Ca6SiGeN2 (Fm-3m)

This crystal was built from Ca3GeN (Pm-3m) by replacing 50% of the Ge by Si in an ordered pattern.

How was it computed?
We optimised the atoms and lattice with plane-wave r2SCAN in our DFT code, keeping the symmetry. For comparison we relaxed it with PBEsol (Quantum ESPRESSO), the machine-learned potential PET-OMat-S and LAK (VASP).

Computing times, on virtual CPUs of a shared Intel Xeon (Granite Rapids) server
Method | k-points | One run
r2SCAN (our DFT code) | 6×6×6 | 25 s on 1 CPU
r2SCAN (VASP) | 6×6×6 | not given
PBEsol (Quantum ESPRESSO) | 6×6×6 | not given
LAK (VASP) | 6×6×6 | not given
PET-OMat-S | n/a | under 1 s on 1 CPU
One run is the wall time to compute the 10-atom cell from scratch, at fixed geometry with those k-points, plus any analysis of its bands, orbitals and charges, which differs between methods.

The density of states is a broadened average over interpolated bands, and can be 20% or more from the value at the Fermi level itself.

Where are the atoms?
{"space_group": "Fm-3m (No. 225)", "abc_angstrom": [9.575, 9.575, 9.575], "angles": [90, 90, 90], "sites": [["N", "8c", 0.25, 0.25, 0.25], ["Ca", "24d", 0, 0.25, 0.25], ["Si", "4a", 0, 0, 0], ["Ge", "4b", 0, 0, 0.5]]}

What is known of its stability?
At 0 K, LDA in our DFT code finds no imaginary vibration at the zone centre.

What does the calculation predict?
Formation energy (eV/atom): r2SCAN gives −0.809, PBEsol gives −0.765, PET-OMat-S gives −0.705, LAK gives −0.706
Volume per atom (Å³): r2SCAN gives 21.94, PBEsol gives 21.41, PET-OMat-S gives 22.31, LAK gives 22.31
Bulk modulus (GPa): r2SCAN gives 62, PBEsol gives 61, PET-OMat-S gives 54
Density of states within 0.4 eV of E_F (states/eV per atom): r2SCAN gives 0.65, PBEsol gives 0.69, LAK gives 0.65
Shear modulus (GPa): r2SCAN gives 42, PBEsol gives 41, PET-OMat-S gives 38
Debye temperature from elasticity (K): r2SCAN gives 455, PBEsol gives 451, PET-OMat-S gives 438

It has no band gap in r2SCAN, and the states at the Fermi level are mainly Ge p, Ca d and Si p.